Computed properties of Zr2SiGe (Pmmm)

This crystal was modelled from Ti2SiGe (Pmm2; itself made from TiSi by substitution) by replacing Ti by Zr.

We optimised the atoms and lattice with plane-wave PBEsol in our DFT code, keeping the symmetry. For comparison we relaxed it with the machine-learned potential PET-MAD-S 1.6, r2SCAN (our DFT code) and PBE (GPAW).

Computing times, on virtual CPUs of a shared Intel Xeon (Granite Rapids) server
Method | k-points | One run
PBEsol (our DFT code) | 10×10×9 | 49 s on 1 CPU
PBE (GPAW) | 10×10×9 | not given
r2SCAN (our DFT code) | 10×10×9 | 68 s on 1 CPU
PET-MAD-S 1.6 | n/a | under 1 s on 1 CPU
One run is the wall time to compute the 4-atom cell from scratch, at fixed geometry with those k-points, plus any analysis of its bands, orbitals and charges, which differs between methods.

A machine-learned potential finds that this structure, once disturbed, distorts and gains at least 274 meV per atom. The density of states is a broadened average over interpolated bands, and can be 20% or more from the value at the Fermi level itself. The Fermi velocity is from interpolated bands, which at times puts it 10 to 20% too low.

The crystal is orthorhombic (Pmmm). Its primitive cell in POSCAR format:
Zr2SiGe
1.0
3.9209 0 0
0 3.8173 0
0 0 4.8428
Si Zr Ge
1 2 1
Direct
0 0.5 0.5508
0 0 0.0508
0.5 0 0.5508
0.5 0.5 0.0508

At 0 K, PBEsol finds it unstable against strain.

Property | Method and value
Formation energy (eV/atom) | PBEsol gives −0.657, PET-MAD-S 1.6 gives −0.581, r2SCAN gives −0.605, PBE gives −0.590
Volume per atom (Å³) | PBEsol gives 18.12, PET-MAD-S 1.6 gives 18.73, r2SCAN gives 18.85, PBE gives 18.79
Density of states at E_F (states/eV per atom) | PBEsol gives 0.41, r2SCAN gives 0.36, PBE gives 0.42
Highest phonon at Γ (cm⁻¹) | PBEsol gives 328, PET-MAD-S 1.6 gives 308, r2SCAN gives 323
Mean Fermi velocity (10⁵ m/s) | PBEsol gives 3.8, r2SCAN gives 4.8, PBE gives 3.9

It has no band gap in PBEsol, and the states at the Fermi level are mainly Zr d. With 14×13×11 k-points in place of 10×10×9, PBEsol gives a mean Fermi velocity of 4.2 × 10⁵ m/s.